Relaxed structures: InGa3P4

The amount of Si in InGa3P4 was varied, by putting it in place of one P atom in cells of 32, 16 and 8 atoms. In each cell the atoms and the lattice relaxed.

Si substituting for P in InGa3P4 (P-43m), 6.25% Si, relaxed in PBE (Quantum ESPRESSO):
{"group": "R3m", "cell": {"a": 15.917, "c": 9.738}, "sites": [["Ga", "9b", 0.0831, 0.1662, 0.4159], ["Ga", "9b", 0.1672, 0.0836, 0.082], ["Ga", "18c", 0.0841, 0.4168, 0.4168], ["In", "3a", 0, 0, 0.7515], ["In", "9b", 0.0011, 0.5006, 0.7501], ["P", "9b", 0.0002, 0.5001, 0.01], ["P", "9b", 0.0865, 0.1731, 0.6626], ["P", "9b", 0.1611, 0.0806, 0.3307], ["P", "18c", 0.0859, 0.412, 0.6636], ["Si", "3a", 0, 0, 0.0122]]}

Si substituting for P in InGa3P4 (P-43m), 12.5% Si, relaxed in PBE (Quantum ESPRESSO):
{"group": "R3m", "cell": {"a": 7.999, "c": 19.377}, "sites": [["Ga", "9b", 0.0002, 0.5001, 0.125], ["Ga", "9b", 0.1675, 0.335, 0.96], ["In", "3a", 0, 0, 0.1248], ["In", "3a", 0, 0, 0.6258], ["P", "3a", 0, 0, 0.4951], ["P", "9b", 0.0128, 0.5064, 0.5015], ["P", "9b", 0.0142, 0.5071, 0.0011], ["Si", "3a", 0, 0, 0.9917]]}

Si substituting for P in InGa3P4 (P-43m), 25% Si, relaxed in PBE (Quantum ESPRESSO):
{"group": "R3m", "cell": {"a": 8.047, "c": 9.666}, "sites": [["Ga", "9b", 0.0018, 0.5009, 0.2528], ["In", "3a", 0, 0, 0.2512], ["P", "9b", 0.1737, 0.3474, 0.3355], ["Si", "3a", 0, 0, 0.9839]]}
